Trigonal SnPt2S2Se4 from first principles

The starting structure is that of PtSe2 (P-3m1), with 1/3 of the Se replaced by S and 1/3 of the Pt replaced by Sn in one ordered arrangement.

How was it computed?
The geometry is from r2SCAN+D3(BJ) (VASP, 450 eV cutoff) under symmetry constraints. Values from the hybrid HSE06+D3(BJ) (VASP) and rev-vdW-DF2 (Quantum ESPRESSO) follow a separate relaxation.

Computing times, on virtual CPUs of a shared Intel Xeon server
Method | k-points | One run
r2SCAN+D3(BJ) (VASP) | 9×9×2 | not given
r2SCAN+D3(BJ) (GPAW) | 9×9×2 | 2.9 min on 6 CPUs
rev-vdW-DF2 (Quantum ESPRESSO) | 9×9×2 | not given
rSCAN (GPAW) | 9×9×2 | 4.2 min on 6 CPUs
HSE06+D3(BJ) (VASP) | 8×8×2 | not given
One run is the wall time to compute the 9-atom cell from scratch, at fixed geometry with those k-points, plus any analysis of its bands, orbitals and charges, which differs between methods. HSE06+D3(BJ) (VASP) takes its exact exchange from every second k-point along each axis.

The formation energy's elemental references include the S8 molecule. HSE06+D3(BJ) (VASP): In tests on layered crystals, this functional made a layer's own lattice about 1% too small, and put the layers about 3% too close. HSE06+D3(BJ) tends to make a metal's bands too wide and its moments too large, so a GGA is often nearer to measurement. The density of states is a broadened average over interpolated bands, and can be 20% or more from the value at the Fermi level itself. A review of the runs doubts the band gap from r2SCAN+D3(BJ) (VASP) and rSCAN (GPAW), as a threshold in the analysis may have set a very small gap to zero, or decided whether a gap counts as direct.

What does the calculation predict?
Formation energy (eV/atom): r2SCAN+D3(BJ) gives −0.462, HSE06+D3(BJ) gives −0.479, rev-vdW-DF2 gives −0.395
Volume per atom (Å³): r2SCAN+D3(BJ) gives 21.82, HSE06+D3(BJ) gives 20.14, rev-vdW-DF2 gives 21.62
Density of states at E_F (states/eV per atom): r2SCAN+D3(BJ) gives 0.09, HSE06+D3(BJ) gives 0.05, rev-vdW-DF2 gives 0.14

It has no band gap in r2SCAN+D3(BJ), and the states at the Fermi level are mainly Se p and S p. It has none in HSE06+D3(BJ) either.

Where are the atoms?
Trigonal, P3m1 (No. 156), with a = 3.700 Å, c = 16.569 Å
S 1b (1/3, 2/3, 0.0965), 1b (1/3, 2/3, 0.4189)
Se 1c (2/3, 1/3, 0.2704), 1c (2/3, 1/3, 0.5699), 1c (2/3, 1/3, 0.9110), 1b (1/3, 2/3, 0.7281)
Sn 1a (0, 0, 0.0081)
Pt 1a (0, 0, 0.3486), 1a (0, 0, 0.6485)